Relaxed structures: Sc4ZrO

One point defect at a time was put into Sc4ZrO: Sc vacancy (14-fold site); Zr interstitial; He interstitial. The perfect cell has 36 atoms. Its lattice was held, and the atoms relaxed.

Sc4ZrO (P-1), relaxed in r2SCAN:
{"group": "P-1", "cell": {"a": 5.685, "b": 6.065, "c": 7.699, "alpha": 104.03, "beta": 111.67, "gamma": 90.0}, "sites": [["O", "1b", 0, 0, 0.5], ["O", "1h", 0.5, 0.5, 0.5], ["Sc", "2i", 0.0016, 0.9374, 0.2014], ["Sc", "2i", 0.1996, 0.4376, 0.2012], ["Sc", "2i", 0.231, 0.3424, 0.5941], ["Sc", "2i", 0.3629, 0.8422, 0.594], ["Zr", "2i", 0.3945, 0.75, 0.9999]]}

Sc4ZrO (P-1), relaxed in PBEsol:
{"group": "P-1", "cell": {"a": 5.613, "b": 5.974, "c": 7.596, "alpha": 103.61, "beta": 111.68, "gamma": 90.0}, "sites": [["O", "1f", 0.5, 0, 0.5], ["O", "1g", 0, 0.5, 0.5], ["Sc", "2i", 0.0033, 0.4415, 0.2004], ["Sc", "2i", 0.1972, 0.9414, 0.2005], ["Sc", "2i", 0.2288, 0.8436, 0.5945], ["Sc", "2i", 0.3657, 0.3438, 0.5944], ["Zr", "2i", 0.3994, 0.25, 0.0002]]}

A neutral Sc vacancy (14-fold site) in Sc4ZrO (P-1), 36-atom cell, relaxed in r2SCAN:
35
Lattice="1.5639 -5.6854 -5.8594 -5.5913 2.8427 -5.8368 8.7191 2.8427 -5.882" pbc="T T T"
Sc 5.423 0.584 -15.051
O 0.353 -1.476 -14.502
Sc 2.389 -0.626 -14.245
Zr 3.513 2.189 -13.199
Sc 4.684 -0.607 -12.015
O 6.779 -1.281 -11.774
Sc 8.729 -2.296 -11.391
Sc 1.582 0.545 -11.341
Sc -1.376 -0.346 -10.796
Sc 5.762 2.48 -10.776
Zr 2.69 -2.242 -10.196
Zr 2.758 3.433 -10.194
Sc 6.829 -0.349 -9.761
Sc -0.331 -3.218 -9.718
Sc -0.292 2.542 -9.73
Sc 3.871 0.578 -9.165
O -1.248 -1.423 -8.794
O 5.93 1.422 -8.79
Sc 0.779 -0.544 -8.445
Sc 5.028 -2.506 -7.899
Sc -2.179 0.376 -7.854
Sc 5 3.138 -7.737
Zr 1.994 -3.424 -7.359
Zr 1.922 2.188 -7.313
Sc 6.131 0.329 -6.854
Sc -1.092 -2.433 -6.8
Sc -1.107 3.2 -6.742
Sc 3.102 -0.61 -6.311
Sc -4.079 2.275 -6.232
O 5.145 -1.365 -5.889
O -2.048 1.424 -5.846
Sc -0.007 0.545 -5.492
Zr 1.197 -2.202 -4.388
Sc 2.368 0.639 -3.365
Sc -0.753 -0.55 -2.559

A neutral Sc vacancy (14-fold site) in Sc4ZrO (P-1), 36-atom cell, relaxed in PBEsol:
35
Lattice="1.5184 -5.6128 -5.7782 -5.5401 2.8064 -5.7855 8.5769 2.8064 -5.7708" pbc="T T T"
Sc 5.286 0.55 -14.799
O 0.287 -1.439 -14.319
Sc 2.309 -0.6 -14.08
Zr 3.409 2.189 -13.014
Sc 4.561 -0.588 -11.832
O 6.632 -1.283 -11.583
Sc 8.585 -2.263 -11.225
Sc 1.522 0.535 -11.208
Sc -1.406 -0.355 -10.672
Sc 5.643 2.432 -10.624
Zr 2.618 -2.245 -10.082
Zr 2.677 3.364 -10.072
Sc -0.367 -3.194 -9.576
Sc 6.7 -0.366 -9.603
Sc -0.342 2.507 -9.596
Sc 3.774 0.552 -9.014
O -1.265 -1.396 -8.687
O 5.808 1.401 -8.652
Sc 0.756 -0.532 -8.359
Sc 4.92 -2.456 -7.794
Sc -2.178 0.39 -7.773
Sc 4.895 3.123 -7.623
Zr 1.931 -3.359 -7.258
Zr 1.855 2.196 -7.241
Sc -1.098 -2.386 -6.706
Sc 6.012 0.338 -6.728
Sc -1.115 3.171 -6.641
Sc 3.02 -0.578 -6.185
Sc -4.053 2.26 -6.143
O 5.048 -1.355 -5.789
O -2.039 1.4 -5.777
Sc -0.01 0.532 -5.444
Zr 1.154 -2.214 -4.341
Sc 2.309 0.593 -3.268
Sc -0.744 -0.54 -2.553

A neutral Zr interstitial in Sc4ZrO (P-1), 36-atom cell, relaxed in r2SCAN:
37
Lattice="1.5639 -5.6854 -5.8594 -5.5913 2.8427 -5.8368 8.7191 2.8427 -5.882" pbc="T T T"
Sc 2.353 -0.645 -14.289
Zr 3.552 2.104 -13.44
Sc 4.717 -0.55 -12.031
O 6.818 -1.452 -11.629
Sc 1.579 0.45 -11.437
Sc 8.811 -2.314 -11.221
Zr 2.584 3.148 -10.913
Sc 5.789 -3.252 -10.799
Sc -1.283 -0.341 -10.846
Sc 5.808 2.479 -10.769
Zr 2.771 -2.251 -10.222
Sc 6.847 -0.357 -9.758
Sc -0.303 2.455 -9.758
Sc -0.339 -3.191 -9.683
Sc -3.123 -1.813 -9.238
Sc 3.862 0.647 -9.17
Zr 3.62 4.305 -9.04
O -1.122 -1.287 -8.76
O 5.996 1.393 -8.802
Sc 0.859 -0.526 -8.433
Sc 4.989 -2.489 -7.929
Sc -2.103 0.501 -7.828
Sc 5.358 3.083 -7.625
Zr 1.934 -3.453 -7.319
Zr 1.972 2.29 -7.292
Sc 6.022 0.263 -6.91
Sc -1.121 -2.456 -6.806
Sc -1.086 3.237 -6.785
Sc 3.109 -0.553 -6.29
Sc -4.008 2.323 -6.147
O 5.116 -1.438 -5.936
O -1.998 1.42 -5.818
Sc 0.052 0.589 -5.473
Zr 1.226 -2.172 -4.468
Sc 2.327 0.572 -3.302
O 4.373 1.391 -2.989
Sc -0.615 -0.642 -2.524

A neutral Zr interstitial in Sc4ZrO (P-1), 36-atom cell, relaxed in PBEsol:
37
Lattice="1.5184 -5.6128 -5.7782 -5.5401 2.8064 -5.7855 8.5769 2.8064 -5.7708" pbc="T T T"
Sc 2.282 -0.621 -14.124
Zr 3.44 2.115 -13.237
Sc 4.593 -0.537 -11.855
O 6.676 -1.425 -11.461
Sc 1.512 0.42 -11.299
Sc 8.661 -2.31 -11.073
Sc -1.334 -0.349 -10.718
Zr 2.499 3.048 -10.723
Sc 5.665 -3.225 -10.644
Sc 5.686 2.437 -10.613
Zr 2.69 -2.247 -10.09
Sc -0.389 -3.156 -9.556
Sc 6.727 -0.369 -9.6
Sc -0.348 2.407 -9.63
Sc -3.155 -1.774 -9.105
Sc 3.773 0.617 -9.018
Zr 3.568 4.242 -8.907
O -1.145 -1.268 -8.654
O 5.884 1.373 -8.676
Sc 0.826 -0.507 -8.343
Sc 4.887 -2.444 -7.815
Sc -2.101 0.509 -7.744
Sc 5.258 3.042 -7.505
Zr 1.877 -3.387 -7.22
Zr 1.912 2.284 -7.201
Sc 5.925 0.271 -6.78
Sc -1.127 -2.409 -6.717
Sc -1.096 3.205 -6.7
Sc 3.036 -0.526 -6.177
Sc -4 2.291 -6.065
O 5.026 -1.425 -5.837
O -1.997 1.412 -5.753
Sc 0.036 0.576 -5.423
Zr 1.192 -2.142 -4.414
Sc 2.274 0.556 -3.232
O 4.301 1.375 -2.921
Sc -0.616 -0.615 -2.517

A neutral He interstitial in Sc4ZrO (P-1), 36-atom cell, relaxed in r2SCAN:
37
Lattice="1.5639 -5.6854 -5.8594 -5.5913 2.8427 -5.8368 8.7191 2.8427 -5.882" pbc="T T T"
He 4.751 -0.463 -16.59
Sc 5.507 0.569 -14.936
Sc 2.328 -0.596 -14.239
Zr 3.524 2.202 -13.166
Sc 4.651 -0.599 -12.087
O 6.675 -1.448 -11.733
O -0.474 1.371 -11.7
Sc 8.616 -2.288 -11.378
Sc 1.568 0.497 -11.342
Sc 5.767 -3.265 -10.783
Sc -1.379 -0.443 -10.786
Sc 5.759 2.421 -10.801
Zr 2.732 -2.312 -10.251
Zr 2.672 3.282 -10.176
Sc -0.32 -3.265 -9.699
Sc 6.821 -0.412 -9.705
Sc -0.336 2.415 -9.692
Sc 3.868 0.49 -9.145
O 5.898 1.373 -8.788
O -1.241 4.221 -8.778
O -1.223 -1.457 -8.75
Sc 0.826 -0.602 -8.43
Sc 4.98 -2.523 -7.859
Sc -2.118 0.348 -7.854
Sc 4.968 3.166 -7.871
Zr 1.939 -3.502 -7.319
Zr 1.932 2.176 -7.311
Sc -1.088 -2.499 -6.756
Sc 6.043 0.331 -6.769
Sc -1.089 3.174 -6.769
Sc -3.956 2.23 -6.289
Sc 3.071 -0.629 -6.201
O -2 1.36 -5.828
Sc 0.018 0.503 -5.468
Zr 1.161 -2.323 -4.356
Sc 2.315 0.507 -3.292
Sc -0.791 -0.593 -2.534

A neutral He interstitial in Sc4ZrO (P-1), 36-atom cell, relaxed in PBEsol:
37
Lattice="1.5184 -5.6128 -5.7782 -5.5401 2.8064 -5.7855 8.5769 2.8064 -5.7708" pbc="T T T"
Sc 5.345 0.545 -14.697
Sc 2.253 -0.579 -14.07
Zr 3.416 2.197 -12.983
Sc 4.524 -0.58 -11.886
O 6.537 -1.427 -11.552
O -0.518 1.352 -11.552
Sc 8.469 -2.273 -11.209
Sc 1.513 0.484 -11.209
Sc -1.407 -0.451 -10.66
Sc 5.644 -3.235 -10.629
Sc 5.634 2.377 -10.648
He 3.118 5.149 -10.606
Zr 2.654 -2.304 -10.104
Zr 2.583 3.22 -10.025
Sc -0.355 -3.238 -9.571
Sc -0.376 2.369 -9.564
Sc 6.686 -0.418 -9.543
Sc 3.767 0.48 -8.987
O -1.243 -1.443 -8.65
O -1.262 4.165 -8.668
O 5.781 1.359 -8.647
Sc 0.789 -0.581 -8.341
Sc -2.123 0.348 -7.77
Sc 4.868 3.142 -7.755
Sc 4.881 -2.478 -7.744
Zr 1.883 -3.435 -7.216
Zr 1.875 2.169 -7.201
Sc -1.099 -2.455 -6.665
Sc -1.097 3.147 -6.68
Sc 5.933 0.342 -6.648
Sc -3.929 2.215 -6.219
Sc 2.991 -0.613 -6.094
O -1.994 1.343 -5.768
Sc 0.005 0.481 -5.423
Zr 1.129 -2.311 -4.29
Sc 2.255 0.499 -3.229
Sc -0.777 -0.575 -2.527
